Relaxed structures: Li2O

In Li2O, one O atom in 8 was replaced by N, P or S. All runs used one cell of 24 atoms, in which the atoms and the lattice relaxed.

Li2O (P42/mnm), relaxed in HSE06 (our DFT code):
{"group": "P4_2/mnm", "cell": {"a": 4.271, "c": 3.052}, "sites": [["Li", "4g", 0.1877, 0.1877, 0.5], ["O", "2a", 0, 0, 0]]}

Li2O (P42/mnm), relaxed in PBE0 (VASP):
{"group": "P4_2/mnm", "cell": {"a": 4.276, "c": 3.057}, "sites": [["Li", "4g", 0.1879, 0.1879, 0.5], ["O", "2a", 0, 0, 0]]}

N substituting for O in Li2O (P42/mnm), 1 in 8, spin-polarized, relaxed in HSE06 (our DFT code):
{"group": "Fmmm", "cell": {"a": 6.074, "b": 12.254, "c": 12.26}, "sites": [["Li", "8h", 0, 0.1556, 0.5], ["Li", "8h", 0, 0.161, 0], ["Li", "16j", 0.25, 0.25, 0.1561], ["Li", "16m", 0, 0.0942, 0.2441], ["Li", "16n", 0.2421, 0, 0.4006], ["N", "4a", 0, 0, 0], ["O", "4b", 0, 0, 0.5], ["O", "8c", 0, 0.25, 0.25], ["O", "8d", 0.25, 0, 0.25], ["O", "8e", 0.25, 0.25, 0]]}

N substituting for O in Li2O (P42/mnm), 1 in 8, spin-polarized, relaxed in PBEsol (VASP):
{"group": "Fmmm", "cell": {"a": 6.088, "b": 12.295, "c": 12.324}, "sites": [["Li", "8h", 0, 0.1553, 0.5], ["Li", "8h", 0, 0.16, 0], ["Li", "16j", 0.25, 0.25, 0.1558], ["Li", "16m", 0, 0.0946, 0.2439], ["Li", "16n", 0.2434, 0, 0.4004], ["N", "4a", 0, 0, 0], ["O", "4b", 0, 0, 0.5], ["O", "8c", 0, 0.25, 0.25], ["O", "8d", 0.25, 0, 0.25], ["O", "8e", 0.25, 0.25, 0]]}

N substituting for O in Li2O (P42/mnm), 1 in 8, spin-polarized, relaxed in r2SCAN (our DFT code):
{"group": "Fmmm", "cell": {"a": 6.087, "b": 12.274, "c": 12.288}, "sites": [["Li", "8h", 0, 0.1555, 0.5], ["Li", "8h", 0, 0.1608, 0], ["Li", "16j", 0.25, 0.25, 0.156], ["Li", "16m", 0, 0.0943, 0.244], ["Li", "16n", 0.2426, 0, 0.4006], ["N", "4a", 0, 0, 0], ["O", "4b", 0, 0, 0.5], ["O", "8c", 0, 0.25, 0.25], ["O", "8d", 0.25, 0, 0.25], ["O", "8e", 0.25, 0.25, 0]]}

N substituting for O in Li2O (P42/mnm), 1 in 8, spin-polarized, relaxed in LDA (our DFT code):
{"group": "Fmmm", "cell": {"a": 5.998, "b": 12.037, "c": 12.051}, "sites": [["Li", "8i", 0, 0, 0.1601], ["Li", "8i", 0, 0, 0.3444], ["Li", "16k", 0.25, 0.1559, 0.25], ["Li", "16m", 0, 0.2437, 0.0944], ["Li", "16o", 0.242, 0.0986, 0.5], ["N", "4a", 0, 0, 0], ["O", "4b", 0, 0, 0.5], ["O", "8c", 0, 0.25, 0.25], ["O", "8d", 0.25, 0, 0.25], ["O", "8e", 0.25, 0.25, 0]]}

N substituting for O in Li2O (P42/mnm), 1 in 8, spin-polarized, relaxed in PBE0 (VASP):
{"group": "Fmmm", "cell": {"a": 6.079, "b": 12.27, "c": 12.277}, "sites": [["Li", "8h", 0, 0.1555, 0.5], ["Li", "8h", 0, 0.1609, 0], ["Li", "16j", 0.25, 0.25, 0.156], ["Li", "16m", 0, 0.0943, 0.2441], ["Li", "16n", 0.2422, 0, 0.4006], ["N", "4a", 0, 0, 0], ["O", "4b", 0, 0, 0.5], ["O", "8c", 0, 0.25, 0.25], ["O", "8d", 0.25, 0, 0.25], ["O", "8e", 0.25, 0.25, 0]]}

P substituting for O in Li2O (P42/mnm), 1 in 8, spin-polarized, relaxed in HSE06 (our DFT code):
{"group": "Fmmm", "cell": {"a": 6.25, "b": 12.499, "c": 12.802}, "sites": [["Li", "8i", 0, 0, 0.1774], ["Li", "8i", 0, 0, 0.3463], ["Li", "16k", 0.25, 0.1572, 0.25], ["Li", "16m", 0, 0.2277, 0.0933], ["Li", "16o", 0.2032, 0.1092, 0.5], ["O", "4b", 0, 0, 0.5], ["O", "8c", 0, 0.25, 0.25], ["O", "8d", 0.25, 0, 0.25], ["O", "8e", 0.25, 0.25, 0], ["P", "4a", 0, 0, 0]]}

P substituting for O in Li2O (P42/mnm), 1 in 8, spin-polarized, relaxed in PBEsol (VASP):
{"group": "Fmmm", "cell": {"a": 6.238, "b": 12.563, "c": 12.851}, "sites": [["Li", "8i", 0, 0, 0.176], ["Li", "8i", 0, 0, 0.3463], ["Li", "16k", 0.25, 0.1566, 0.25], ["Li", "16m", 0, 0.2275, 0.094], ["Li", "16o", 0.2037, 0.1093, 0.5], ["O", "4b", 0, 0, 0.5], ["O", "8c", 0, 0.25, 0.25], ["O", "8d", 0.25, 0, 0.25], ["O", "8e", 0.25, 0.25, 0], ["P", "4a", 0, 0, 0]]}

P substituting for O in Li2O (P42/mnm), 1 in 8, spin-polarized, relaxed in r2SCAN (our DFT code):
{"group": "Fmmm", "cell": {"a": 6.272, "b": 12.521, "c": 12.819}, "sites": [["Li", "8i", 0, 0, 0.1771], ["Li", "8i", 0, 0, 0.3464], ["Li", "16k", 0.25, 0.1571, 0.25], ["Li", "16m", 0, 0.2276, 0.0934], ["Li", "16o", 0.2035, 0.1089, 0.5], ["O", "4b", 0, 0, 0.5], ["O", "8c", 0, 0.25, 0.25], ["O", "8d", 0.25, 0, 0.25], ["O", "8e", 0.25, 0.25, 0], ["P", "4a", 0, 0, 0]]}

P substituting for O in Li2O (P42/mnm), 1 in 8, spin-polarized, relaxed in LDA (our DFT code):
{"group": "Fmmm", "cell": {"a": 6.13, "b": 12.327, "c": 12.607}, "sites": [["Li", "8i", 0, 0, 0.1765], ["Li", "8i", 0, 0, 0.3461], ["Li", "16k", 0.25, 0.1568, 0.25], ["Li", "16m", 0, 0.2272, 0.0939], ["Li", "16o", 0.2028, 0.1093, 0.5], ["O", "4b", 0, 0, 0.5], ["O", "8c", 0, 0.25, 0.25], ["O", "8d", 0.25, 0, 0.25], ["O", "8e", 0.25, 0.25, 0], ["P", "4a", 0, 0, 0]]}

S substituting for O in Li2O (P42/mnm), 1 in 8, relaxed in HSE06 (our DFT code):
{"group": "Fmmm", "cell": {"a": 6.325, "b": 12.266, "c": 12.608}, "sites": [["Li", "8i", 0, 0, 0.1751], ["Li", "8i", 0, 0, 0.347], ["Li", "16k", 0.25, 0.1567, 0.25], ["Li", "16m", 0, 0.2335, 0.0933], ["Li", "16o", 0.2105, 0.1031, 0.5], ["O", "4b", 0, 0, 0.5], ["O", "8c", 0, 0.25, 0.25], ["O", "8d", 0.25, 0, 0.25], ["O", "8e", 0.25, 0.25, 0], ["S", "4a", 0, 0, 0]]}

S substituting for O in Li2O (P42/mnm), 1 in 8, relaxed in PBEsol (VASP):
{"group": "Fmmm", "cell": {"a": 6.345, "b": 12.313, "c": 12.636}, "sites": [["Li", "8i", 0, 0, 0.1744], ["Li", "8i", 0, 0, 0.3473], ["Li", "16k", 0.25, 0.1564, 0.25], ["Li", "16m", 0, 0.2335, 0.0937], ["Li", "16o", 0.2108, 0.1031, 0.5], ["O", "4b", 0, 0, 0.5], ["O", "8c", 0, 0.25, 0.25], ["O", "8d", 0.25, 0, 0.25], ["O", "8e", 0.25, 0.25, 0], ["S", "4a", 0, 0, 0]]}

S substituting for O in Li2O (P42/mnm), 1 in 8, relaxed in r2SCAN (our DFT code):
{"group": "Fmmm", "cell": {"a": 6.345, "b": 12.289, "c": 12.629}, "sites": [["Li", "8i", 0, 0, 0.1749], ["Li", "8i", 0, 0, 0.3471], ["Li", "16k", 0.25, 0.1566, 0.25], ["Li", "16m", 0, 0.2334, 0.0934], ["Li", "16o", 0.2106, 0.103, 0.5], ["O", "4b", 0, 0, 0.5], ["O", "8c", 0, 0.25, 0.25], ["O", "8d", 0.25, 0, 0.25], ["O", "8e", 0.25, 0.25, 0], ["S", "4a", 0, 0, 0]]}

S substituting for O in Li2O (P42/mnm), 1 in 8, relaxed in LDA (our DFT code):
{"group": "Fmmm", "cell": {"a": 6.239, "b": 12.075, "c": 12.391}, "sites": [["Li", "8i", 0, 0, 0.1749], ["Li", "8i", 0, 0, 0.3471], ["Li", "16k", 0.25, 0.1566, 0.25], ["Li", "16m", 0, 0.233, 0.0935], ["Li", "16o", 0.2101, 0.1031, 0.5], ["O", "4b", 0, 0, 0.5], ["O", "8c", 0, 0.25, 0.25], ["O", "8d", 0.25, 0, 0.25], ["O", "8e", 0.25, 0.25, 0], ["S", "4a", 0, 0, 0]]}

S substituting for O in Li2O (P42/mnm), 1 in 8, relaxed in PBE0 (VASP):
{"group": "Fmmm", "cell": {"a": 6.332, "b": 12.283, "c": 12.614}, "sites": [["Li", "8i", 0, 0, 0.1748], ["Li", "8i", 0, 0, 0.347], ["Li", "16k", 0.25, 0.1567, 0.25], ["Li", "16m", 0, 0.2335, 0.0934], ["Li", "16o", 0.2107, 0.103, 0.5], ["O", "4b", 0, 0, 0.5], ["O", "8c", 0, 0.25, 0.25], ["O", "8d", 0.25, 0, 0.25], ["O", "8e", 0.25, 0.25, 0], ["S", "4a", 0, 0, 0]]}
